Computed properties of Ti3SnS8 (P-4m2)

Ti3SnS8 was built from Hf3ZrO8 (P-4m2; itself made from HfO2 by substitution) by replacing O by S, then replacing Zr by Sn, then replacing Hf by Ti.

How was it computed?
PBE: plane-wave DFT (VASP), gave the structure
PET-OMat-S: machine-learned potential, relaxed for itself

Computing times, on virtual CPUs of a shared server
Method | k-points | One run
PBE (VASP) | 8×8×3 | 6.7 min on 1 CPU
PET-OMat-S | n/a | 1 s on 1 CPU
One run is the wall time to compute the 12-atom cell from scratch, at fixed geometry with those k-points, plus any analysis of its bands, orbitals and charges, which differs between methods.

A machine-learned potential finds that this structure, once disturbed, distorts and gains at least 167 meV per atom. The formation energy's elemental references include the S8 molecule.

What does the calculation predict?
Property | PBE | PET-OMat-S
Formation energy (eV/atom) | −0.746 | −0.757
Volume per atom (Å³) | 19.49 | 19.74

It has no band gap in PBE. Local-orbital rev-vdW-DF2 in the program CP2K disagrees on the formation energy, giving −0.958 eV/atom.

What is known of its stability?
At 0 K, PET-OMat-S finds it unstable, with imaginary vibration at the zone centre (down to 104i cm⁻¹).

Where are the atoms?
The crystal is tetragonal (P-4m2). Its primitive cell in fractional coordinates:
a, b, c = 4.249, 4.249, 12.956 Å; α, β, γ = 90°, 90°, 90°
S 0 0.5 0.1065
S 0.5 0 0.179
S 0.5 0 0.8935
S 0 0.5 0.821
S 0 0.5 0.5875
S 0.5 0 0.6496
S 0.5 0 0.4125
S 0 0.5 0.3504
Sn 0.5 0.5 0
Ti 0 0 0.7384
Ti 0.5 0.5 0.5
Ti 0 0 0.2616

Ti has 8 S at 2.38 to 2.92 Å; Sn has 8 S at 2.53 to 3.14 Å.